Relaxed structures: GaB2As3

Films of GaB2As3 with (110) faces were cut to different thicknesses. Each has the bulk's composition, and bare surfaces. Indices refer to the conventional cell of the ordered crystal (Cmc21). The in-plane lattice was held at the bulk's, and all atoms relaxed.

The (110) surface of GaB2As3 (Cmc21), 5.4 Å film, relaxed in PBEsol (GPAW):
12
Lattice="6.1858 0 0 0 5.8695 0 0 0 16.6452" pbc="T T F"
As 1.688 0.96 6.479
As 4.11 3.356 6.495
Ga 3.801 5.73 6.894
B 2.206 2.838 6.986
As 0.861 3.887 8.03
B 1.028 0.102 8.293
B 5.15 3.037 8.353
As 5.317 0.953 8.615
B 3.972 5.773 9.66
Ga 2.377 2.796 9.751
As 2.068 0.422 10.15
As 4.49 3.894 10.166

The (110) surface of GaB2As3 (Cmc21), 10.7 Å film, relaxed in PBEsol (GPAW):
24
Lattice="6.1858 0 0 0 5.8695 0 0 0 22.0047" pbc="T T F"
As 1.735 0.927 6.483
As 4.11 3.356 6.565
Ga 3.854 5.728 6.877
B 2.22 2.789 7.045
As 0.87 3.836 8.077
B 1.03 0.051 8.262
B 5.186 2.975 8.36
As 5.324 0.875 8.539
As 2.212 0.558 9.908
Ga 2.08 2.96 10.05
B 4.218 0.033 10.111
As 4.362 3.792 10.098
As 4.905 0.857 11.907
B 5.049 2.968 11.894
Ga 1.002 0.026 11.955
As 0.869 3.493 12.097
As 3.943 3.81 13.466
B 4.081 0.04 13.645
B 2.051 2.986 13.743
As 2.211 0.901 13.928
B 0.861 5.724 14.96
Ga 5.413 2.793 15.128
As 5.157 0.421 15.44
As 1.346 3.862 15.521

The (110) surface of GaB2As3 (Cmc21), 16.1 Å film, relaxed in PBEsol (GPAW):
36
Lattice="6.1858 0 0 0 5.8695 0 0 0 27.3643" pbc="T T F"
As 1.734 0.924 6.465
As 4.109 3.351 6.564
Ga 3.852 5.725 6.863
B 2.219 2.781 7.04
As 0.878 3.827 8.093
B 1.034 0.049 8.246
B 5.186 2.969 8.36
As 5.324 0.868 8.524
As 2.208 0.551 9.892
B 4.214 0.025 10.092
Ga 2.083 2.953 10.075
As 4.367 3.783 10.1
Ga 1.025 0.013 11.941
As 4.921 0.844 11.875
B 5.052 2.953 11.897
As 0.868 3.477 12.135
As 3.964 3.779 13.468
B 4.096 0.014 13.605
B 2.074 2.949 13.759
As 2.207 0.844 13.896
As 5.302 0.543 15.23
Ga 5.146 2.948 15.423
B 1.118 0.019 15.467
As 1.25 3.779 15.489
Ga 4.087 0.018 17.289
As 1.804 0.848 17.264
B 1.957 2.959 17.272
As 3.963 3.486 17.472
As 0.846 3.803 18.84
B 0.984 0.034 19.004
B 5.136 2.983 19.118
As 5.293 0.892 19.271
B 3.951 5.716 20.325
Ga 2.319 2.79 20.501
As 2.061 0.417 20.801
As 4.437 3.858 20.899
